ScTiCu4GaAl (P4/mmm)

The starting structure is a calculated one from the Open Quantum Materials Database.

How was it computed?
The geometry is from r2SCAN (our DFT code, 500 eV cutoff) under symmetry constraints. Values from PBEsol (our DFT code) and the machine-learned potential PET-OMAD-S follow a separate relaxation.

Computing times, on virtual CPUs of a shared AMD EPYC server
Method | k-points | One run
r2SCAN (our DFT code) | 9×9×6 | 58 s on 1 CPU
PBEsol (our DFT code) | 9×9×6 | 32 s on 1 CPU
rMS-RPBEl (VASP) | 9×9×6 | not given
LAK (VASP) | 9×9×6 | not given
HSE06 (our DFT code) | 7×7×5 | 58 s on 4 CPUs
HISS (our DFT code) | 7×7×5 | 66 s on 4 CPUs
PET-OMAD-S | n/a | under 1 s on 1 CPU
PBEsol+DMFT (w2dynamics) | 10×10×8 | not given
One run is the wall time to compute the 8-atom cell from scratch, at fixed geometry with those k-points, plus any analysis of its bands, orbitals and charges, which differs between methods. DMFT's k-points and times are for primitive cells, which can have fewer atoms, and one run covers its bands and all the iterations of its loop.

The resistivity is only the part that phonons cause in a perfect, ordered crystal, by the Boltzmann equation with harmonic phonons and no thermal expansion. In tests, half of 74 compounds measured 1.1 to 2 times r2SCAN's value, or 1.2 to 2.1 times PBEsol's, in part from their defects. A quarter measured more, carbides often several times as much, and a few about a third less than was computed. The mean over directions is the inverse of the mean conductivity, and is near a polycrystal's value.

What does the calculation predict?
Property | Method and value
Formation energy (eV/atom) | r2SCAN gives −0.380, PBEsol gives −0.372, PET-OMAD-S gives −0.366
Volume per atom (Å³) | r2SCAN gives 13.88, PBEsol gives 13.68, PET-OMAD-S gives 13.71
Resistivity from phonons at 300 K (mean over directions), in μΩ cm | r2SCAN gives 15.2, PBEsol gives 16.0
Bulk modulus (GPa) | PBEsol gives 134, PET-OMAD-S gives 118

It has no band gap in r2SCAN. It has none in HSE06 or HISS either. Dynamical mean-field theory (PBEsol+DMFT in w2dynamics; U = 3.7 eV and J = 0.57 eV on Ti d) describes the paramagnet at 600 K. Such results depend on U and J. The paramagnet is a Fermi liquid. It has a mass enhancement of 1.1 and no large unscreened d moment.

What is known of its stability?
At 0 K, r2SCAN finds no imaginary vibration in a supercell of 144 atoms, though PET-OMAD-S finds it unstable, with imaginary vibration in a supercell of 64 atoms (down to 26i cm⁻¹).

Where are the atoms?
The crystal is tetragonal (P4/mmm). Its primitive cell in POSCAR format:
ScTiCu4GaAl
1.0
4.276 0 0
0 4.276 0
0 0 6.0743
Al Sc Ti Cu Ga
1 1 1 4 1
Direct
0 0 0.5
0 0 0
0.5 0.5 0.5
0 0.5 0.2636
0 0.5 0.7364
0.5 0 0.2636
0.5 0 0.7364
0.5 0.5 0